Computed properties of SnSi5C4Ge2 (R3)

The starting structure is that of SiC (P6_3mc), with 1/3 of the C replaced by Ge and 1/6 of the Si replaced by Sn in one ordered arrangement.

How was it computed?
Structure relaxed by r2SCAN in the program VASP. Also run on that structure: the hybrid HSE06@PBE (GPAW). Relaxed separately: PBEsol (GPAW).

Computing times, on virtual CPUs of a shared Intel Xeon server
Method | k-points | One run
r2SCAN (VASP) | 6×6×6 | not given
r2SCAN (GPAW) | 6×6×6 | 7.9 min on 8 CPUs
PBEsol (GPAW) | 6×6×6 | 4.6 min on 2 CPUs
mBJ (VASP) | 6×6×6 | not given
HSE06@PBE (GPAW) | 3×3×3 | 98 s on 2 CPUs
One run is the wall time to compute the 12-atom cell from scratch, at fixed geometry with those k-points, plus any analysis of its bands, orbitals and charges, which differs between methods.

The formation energy's elemental references include diamond-cubic C.

Where are the atoms?
data_SnSi5C4Ge2
_symmetry_space_group_name_H-M 'R3'
_symmetry_Int_Tables_number 146
_cell_length_a 5.938
_cell_length_b 5.938
_cell_length_c 16.913
_cell_angle_alpha 90
_cell_angle_beta 90
_cell_angle_gamma 120
loop_
_atom_site_label
_atom_site_fract_x
_atom_site_fract_y
_atom_site_fract_z
C1 0.0507 0.3395 0.2894
C2 0 0 0.4589
Si1 0.0542 0.3765 0.1754
Si2 0 0 0.3304
Si3 0 0 0.6599
Ge1 0 0 0.1268
Ge2 0 0 0.7979
Sn1 0 0 0.9815

Sn has 3 C at 2.30 and 1 Ge at 2.46 Å.

What does the calculation predict?
Property | r2SCAN | HSE06@PBE | PBEsol
Band gap (eV) | 0.82 | 1.22 | 0.43
Formation energy (eV/atom) | 0.241 | n/a | 0.282
Volume per atom (Å³) | 14.35 | n/a | 14.35
Harmonic-mean electron mass (m_e) | 0.368 | n/a | 0.350
Harmonic-mean hole mass (m_e) | 0.40 | n/a | 0.40

In r2SCAN the gap is indirect; the valence edge is mainly Ge p, C p and Si p. The tight-binding model GFN1-xTB has no result, as it failed a test of convergence.

What is known of its stability?
At 0 K, the machine-learned potential MACE-MPA-0 finds no imaginary vibration at the zone centre. In r2SCAN it is unstable against its elements.